Relaxed structures: NbSnS2Se2

In NbSnS2Se2, every Nb atom was replaced by V, Ta or Re. Each began in the structure of NbSnS2Se2, and the atoms and the lattice relaxed within its symmetry.

NbSnS2Se2 (P3m1), relaxed in rev-vdW-DF2 (VASP):
{"group": "P3m1", "cell": {"a": 3.6, "c": 11.979}, "sites": [["Nb", "1a", 0, 0, 0.5058], ["S", "1b", "1/3", "2/3", 0.1318], ["S", "1b", "1/3", "2/3", 0.6244], ["Se", "1c", "2/3", "1/3", 0.3695], ["Se", "1c", "2/3", "1/3", 0.8643], ["Sn", "1a", 0, 0, 0.0042]]}

VSnS2Se2 (P3m1), spin-polarized, unstable to distortion according to a learned potential, relaxed in rev-vdW-DF2 (VASP):
{"group": "P3m1", "cell": {"a": 3.575, "c": 11.807}, "sites": [["S", "1b", "1/3", "2/3", 0.1329], ["S", "1b", "1/3", "2/3", 0.6137], ["Se", "1c", "2/3", "1/3", 0.38], ["Se", "1c", "2/3", "1/3", 0.8603], ["Sn", "1a", 0, 0, 0.0033], ["V", "1a", 0, 0, 0.5098]]}

TaSnS2Se2 (P3m1), relaxed in rev-vdW-DF2 (VASP):
{"group": "P3m1", "cell": {"a": 3.597, "c": 12.041}, "sites": [["S", "1b", "1/3", "2/3", 0.1312], ["S", "1b", "1/3", "2/3", 0.6228], ["Se", "1c", "2/3", "1/3", 0.3708], ["Se", "1c", "2/3", "1/3", 0.8653], ["Sn", "1a", 0, 0, 0.0044], ["Ta", "1a", 0, 0, 0.5055]]}

ReSnS2Se2 (P3m1), spin-polarized, unstable to distortion according to a learned potential, relaxed in rev-vdW-DF2 (VASP):
{"group": "P3m1", "cell": {"a": 3.617, "c": 11.531}, "sites": [["Re", "1a", 0, 0, 0.51], ["S", "1b", "1/3", "2/3", 0.1354], ["S", "1b", "1/3", "2/3", 0.6145], ["Se", "1c", "2/3", "1/3", 0.3782], ["Se", "1c", "2/3", "1/3", 0.8585], ["Sn", "1a", 0, 0, 0.0034]]}

VSnS2Se2 (P3m1), held on the lattice of NbSnS2Se2, spin-polarized, relaxed in rev-vdW-DF2 (VASP):
{"group": "P3m1", "cell": {"a": 3.6, "c": 11.986}, "sites": [["S", "1b", "1/3", "2/3", 0.1304], ["S", "1b", "1/3", "2/3", 0.6116], ["Se", "1c", "2/3", "1/3", 0.3823], ["Se", "1c", "2/3", "1/3", 0.8626], ["Sn", "1a", 0, 0, 0.0031], ["V", "1a", 0, 0, 0.5101]]}
